Relaxed structures: Co4HfZrSi4

A uniaxial stress strained Co4HfZrSi4 along [010]. Positive strain is tensile. Indices refer to the conventional cell of the ordered crystal (Cmmm). On the tetragonal axes of the simpler crystal in which Zr and Hf aren't told apart, [010] is of the type <001>. The atoms and the rest of the lattice relaxed, so that the only stress is the imposed one.

Co4HfZrSi4 (Cmmm), -3% uniaxial strain along [010], relaxed in PBE (VASP):
{"group": "Cmmm", "cell": {"a": 5.334, "b": 9.347, "c": 5.335}, "sites": [["Co", "8m", 0.25, 0.25, 0.2494], ["Hf", "2a", 0, 0, 0], ["Si", "4i", 0, 0.3772, 0], ["Si", "4j", 0, 0.1232, 0.5], ["Zr", "2c", 0, 0.5, 0.5]]}

Co4HfZrSi4 (Cmmm), -1.5% uniaxial strain along [010], relaxed in PBE (VASP):
{"group": "Cmmm", "cell": {"a": 5.306, "b": 9.491, "c": 5.307}, "sites": [["Co", "8m", 0.25, 0.25, 0.2495], ["Hf", "2a", 0, 0, 0], ["Si", "4i", 0, 0.378, 0], ["Si", "4j", 0, 0.1224, 0.5], ["Zr", "2c", 0, 0.5, 0.5]]}

Co4HfZrSi4 (Cmmm), +1.5% uniaxial strain along [010], relaxed in PBE (VASP):
{"group": "Cmmm", "cell": {"a": 5.261, "b": 9.78, "c": 5.26}, "sites": [["Co", "8m", 0.25, 0.25, 0.2496], ["Hf", "2a", 0, 0, 0], ["Si", "4i", 0, 0.3791, 0], ["Si", "4j", 0, 0.1213, 0.5], ["Zr", "2c", 0, 0.5, 0.5]]}

Co4HfZrSi4 (Cmmm), +3% uniaxial strain along [010], relaxed in PBE (VASP):
{"group": "Cmmm", "cell": {"a": 5.241, "b": 9.925, "c": 5.24}, "sites": [["Co", "8m", 0.25, 0.25, 0.2496], ["Hf", "2a", 0, 0, 0], ["Si", "4i", 0, 0.3794, 0], ["Si", "4j", 0, 0.121, 0.5], ["Zr", "2c", 0, 0.5, 0.5]]}

Co4HfZrSi4 (Cmmm), +3% uniaxial strain along [010], other dimensions held, relaxed in PBE (VASP):
{"group": "Cmmm", "cell": {"a": 5.282, "b": 9.925, "c": 5.282}, "sites": [["Co", "8m", 0.25, 0.25, 0.2496], ["Hf", "2a", 0, 0, 0], ["Si", "4i", 0, 0.3789, 0], ["Si", "4j", 0, 0.1214, 0.5], ["Zr", "2c", 0, 0.5, 0.5]]}
